Crystal record: Mo2WO9 (P-3m1)

This crystal was modelled from WO3 (Pm-3m) by replacing 66.7% of the W by Mo in an ordered pattern.

How was it computed?
We optimised the atoms and lattice with plane-wave PBEsol in our DFT code, keeping the symmetry. We then ran LAK (VASP) on the result.

Computing times, on virtual CPUs of a shared Intel Xeon (Granite Rapids) server
Method | k-points | One run
PBEsol (our DFT code) | 7×7×5 | 44 s on 1 CPU
LAK (VASP) | 7×7×5 | not given
One run is the wall time to compute the 12-atom cell from scratch, at fixed geometry with those k-points, plus any analysis of its bands, orbitals and charges, which differs between methods.

A machine-learned potential finds that this structure, once disturbed, distorts and gains at least 29 meV per atom. Spin-orbit coupling is left out of the properties listed below, though the crystal holds W.

Where are the atoms?
The crystal is trigonal (P-3m1). Its primitive cell in POSCAR format:
Mo2WO9
1.0
3.7925 0 3.7925
0 3.7925 3.7925
-3.7911 -3.7911 3.7911
O Mo W
9 2 1
Direct
0.1664 0.1664 0.1662
0.5002 0.5002 0.5005
0.8333 0.8333 0.8333
0.8333 0.3333 0.8333
0.1664 0.6671 0.1662
0.5002 0.9995 0.5005
0.3333 0.8333 0.8333
0.6671 0.1664 0.1662
0.9995 0.5002 0.5005
0 0 0.9994
0.6667 0.6667 0.6672
0.3333 0.3333 0.3333

Mo has 6 O at 1.89 Å; W has 6 O at 1.90 Å.

What is known of its stability?
At 0 K, PBEsol finds it unstable, with imaginary vibration at the zone centre (down to 380i cm⁻¹).

What does the calculation predict?
Property | Method and value
Band gap (eV) | PBEsol gives 0.11, LAK gives 0.50
Formation energy (eV/atom) | PBEsol gives −1.987
Volume per atom (Å³) | PBEsol gives 13.63